Crystal record: Ba4Zn3AgPb4 (Imm2)

Ba4Zn3AgPb4 was built from BaZnPb (P63/mmc) by replacing 25% of the Zn by Ag in an ordered pattern.

Structure relaxed by PBEsol in the program VASP. Also run on that structure: r2SCAN (VASP). Relaxed separately: the machine-learned potential SevenNet-l3i5.

Computing times, on virtual CPUs of a shared AMD EPYC server
Method | k-points | One run
PBEsol (VASP) | 7×7×7 | 4.7 min on 16 CPUs
r2SCAN (VASP) | 7×7×7 | 14 min on 16 CPUs
SevenNet-l3i5 | n/a | under 1 s on 1 CPU
One run is the wall time to compute the 12-atom cell from scratch, at fixed geometry with those k-points, plus any analysis of its bands, orbitals and charges, which differs between methods.

The density of states is a broadened average over interpolated bands, and can be 20% or more from the value at the Fermi level itself.

Formation energy (eV/atom): PBEsol gives −0.413, SevenNet-l3i5 gives −0.443
Volume per atom (Å³): PBEsol gives 31.99, SevenNet-l3i5 gives 34.32
Bulk modulus (GPa): SevenNet-l3i5 gives 31
Density of states within 0.4 eV of E_F (states/eV per atom): PBEsol gives 0.56, r2SCAN gives 0.47

It has no band gap in PBEsol.

At 0 K, SevenNet-l3i5 finds no imaginary vibration in a supercell of 48 atoms. Its PBEsol energy of mixing from BaZnPb and BaAgPb in the P63/mmc structure is −7 meV/atom.

The crystal is orthorhombic (Imm2). Its primitive cell in extended XYZ format, in Å:
12
Lattice="-4.7534 0 0 0 8.3079 0 2.3767 -4.1539 -9.7215" pbc="T T T"
Ag -2.377 -1.36 -7.291
Zn 0 2.778 -7.291
Zn 0 5.526 -2.415
Zn -2.377 1.372 -2.446
Ba 0 0.02 -0.009
Ba 0 -0.022 -9.663
Ba -2.377 4.174 -4.851
Ba 0 -0.022 -4.92
Pb -2.377 6.922 -2.421
Pb 0 2.769 -2.439
Pb 0 -2.836 -7.291
Pb -2.377 1.451 -7.291